Monoclinic Ga4Al6P2Sb3As5 from first principles

This crystal was derived from In2Al3PAs4 (Imm2; itself made from AlAs by substitution) by replacing In by Ga, then replacing 37.5% of the As by Sb in an ordered pattern.

Structure relaxed by HSE06 in the program VASP. Relaxed separately: r2SCAN (VASP).

Computing times, on virtual CPUs of a shared Intel Xeon server
Method | k-points | One run
HSE06 (VASP) | 2×2×2 | 7.5 min on 16 CPUs
r2SCAN (VASP) | 4×4×4 | 3.6 min on 8 CPUs
TASK (VASP) | 4×4×4 | 8.6 min on 2 CPUs
HSE03 (VASP) | 2×2×2 | 6.6 min on 12 CPUs
One run is the wall time to compute the 20-atom cell from scratch, at fixed geometry with those k-points, plus any analysis of its bands, orbitals and charges, which differs between methods. Semilocal runs correct the energies, forces and stresses of HSE06 (VASP) for a coarse k-mesh, and a single run's time leaves them out.

Spin-orbit coupling is left out of the properties listed below, though the crystal holds Sb. The formation energy's elemental references include orthorhombic P. The HSE06 k-mesh is coarse, which can put its gap about 0.1 eV off.

data_Ga4Al6P2Sb3As5
_symmetry_space_group_name_H-M 'C2'
_symmetry_Int_Tables_number 5
_cell_length_a 5.775
_cell_length_b 28.854
_cell_length_c 5.777
_cell_angle_alpha 90
_cell_angle_beta 90.03
_cell_angle_gamma 90
loop_
_atom_site_label
_atom_site_fract_x
_atom_site_fract_y
_atom_site_fract_z
Al1 0.2509 0.1514 0.7268
Al2 0.2338 0.0468 0.2605
Al3 0.2369 0.3459 0.7613
P1 0 0.8018 0
P2 0 0.3006 0.5
Sb1 0 0.2036 0
As1 0 0.7035 0.5
Sb2 0 0.5987 0
As2 0 0.0995 0.5
As3 0 0.998 0
As4 0 0.4992 0.5
As5 0 0.3978 0
Sb3 0 0.898 0.5
Ga1 0.2641 0.2557 0.2582
Ga2 0.2371 0.4498 0.239

At 0 K, the machine-learned potential MACE-MPA-0 finds no imaginary vibration in a supercell of 80 atoms. Its HSE06 energy of mixing from Ga2Al3PAs4 and Ga2Al3PSb4 in the Imm2 structure is +18 meV/atom.

Band gap (eV): HSE06 gives 1.64, r2SCAN gives 1.27
Formation energy (eV/atom): HSE06 gives −0.456, r2SCAN gives −0.442
Volume per atom (Å³): HSE06 gives 24.07, r2SCAN gives 24.10

In HSE06 the gap is direct in this ordered cell; the valence edge is mainly Sb p and As p. PBEsol in the program VASP disagrees on the formation energy, giving −0.290 eV/atom.